Relaxed structures: ScZrIrAg

One point defect at a time was put into ScZrIrAg: Zr vacancy; Ag vacancy; Zr-on-Ag antisite. The perfect cell has 32 atoms. Its lattice was held, and the atoms relaxed.

A neutral Zr vacancy in ScZrIrAg (F-43m), 32-atom cell, relaxed in r2SCAN:
{"group": "F-43m", "cell": {"a": 13.313}, "sites": [["Ag", "16e", 0.1223, 0.1223, 0.3777], ["Ag", "16e", 0.1701, 0.1701, 0.8299], ["Ir", "16e", 0.1177, 0.1177, 0.6177], ["Ir", "16e", 0.126, 0.126, 0.126], ["Sc", "4a", 0, 0, 0], ["Sc", "4b", 0, 0, 0.5], ["Sc", "24g", 0.0031, 0.25, 0.25], ["Zr", "4c", 0.25, 0.25, 0.25], ["Zr", "24f", 0, 0, 0.242]]}

A neutral Zr vacancy in ScZrIrAg (F-43m), 32-atom cell, relaxed in PBEsol:
{"group": "F-43m", "cell": {"a": 13.197}, "sites": [["Ag", "16e", 0.1219, 0.1219, 0.3781], ["Ag", "16e", 0.1698, 0.1698, 0.8302], ["Ir", "16e", 0.1179, 0.1179, 0.6179], ["Ir", "16e", 0.1264, 0.1264, 0.1264], ["Sc", "4a", 0, 0, 0], ["Sc", "4b", 0, 0, 0.5], ["Sc", "24g", 0.0036, 0.25, 0.25], ["Zr", "4c", 0.25, 0.25, 0.25], ["Zr", "24f", 0, 0, 0.2418]]}

A neutral Ag vacancy in ScZrIrAg (F-43m), 32-atom cell, relaxed in r2SCAN:
{"group": "F-43m", "cell": {"a": 13.313}, "sites": [["Ag", "4b", 0, 0, 0.5], ["Ag", "24g", 0.0034, 0.25, 0.75], ["Ir", "4c", 0.25, 0.25, 0.25], ["Ir", "4d", 0.25, 0.25, 0.75], ["Ir", "24f", 0, 0, 0.2502], ["Sc", "16e", 0.1231, 0.1231, 0.1231], ["Sc", "16e", 0.1264, 0.1264, 0.6264], ["Zr", "16e", 0.1185, 0.1185, 0.8815], ["Zr", "16e", 0.126, 0.126, 0.374]]}

A neutral Ag vacancy in ScZrIrAg (F-43m), 32-atom cell, relaxed in PBEsol:
{"group": "F-43m", "cell": {"a": 13.197}, "sites": [["Ag", "4b", 0, 0, 0.5], ["Ag", "24g", 0.0037, 0.25, 0.75], ["Ir", "4c", 0.25, 0.25, 0.25], ["Ir", "4d", 0.25, 0.25, 0.75], ["Ir", "24f", 0, 0, 0.251], ["Sc", "16e", 0.1229, 0.1229, 0.1229], ["Sc", "16e", 0.1263, 0.1263, 0.6263], ["Zr", "16e", 0.1184, 0.1184, 0.8816], ["Zr", "16e", 0.1263, 0.1263, 0.3737]]}

A neutral Zr-on-Ag antisite in ScZrIrAg (F-43m), 32-atom cell, relaxed in r2SCAN:
{"group": "F-43m", "cell": {"a": 13.313}, "sites": [["Ag", "4b", 0, 0, 0.5], ["Ag", "24g", 0.0012, 0.25, 0.25], ["Ir", "4c", 0.25, 0.25, 0.25], ["Ir", "4d", 0.25, 0.25, 0.75], ["Ir", "24f", 0, 0, 0.2523], ["Sc", "16e", 0.1253, 0.1253, 0.6253], ["Sc", "16e", 0.1271, 0.1271, 0.1271], ["Zr", "4a", 0, 0, 0], ["Zr", "16e", 0.1237, 0.1237, 0.3763], ["Zr", "16e", 0.124, 0.124, 0.876]]}

A neutral Zr-on-Ag antisite in ScZrIrAg (F-43m), 32-atom cell, relaxed in PBEsol:
{"group": "F-43m", "cell": {"a": 13.197}, "sites": [["Ag", "4b", 0, 0, 0.5], ["Ag", "24g", 0.0006, 0.25, 0.25], ["Ir", "4c", 0.25, 0.25, 0.25], ["Ir", "4d", 0.25, 0.25, 0.75], ["Ir", "24f", 0, 0, 0.2524], ["Sc", "16e", 0.1253, 0.1253, 0.6253], ["Sc", "16e", 0.1268, 0.1268, 0.1268], ["Zr", "4a", 0, 0, 0], ["Zr", "16e", 0.1239, 0.1239, 0.8761], ["Zr", "16e", 0.1241, 0.1241, 0.3759]]}
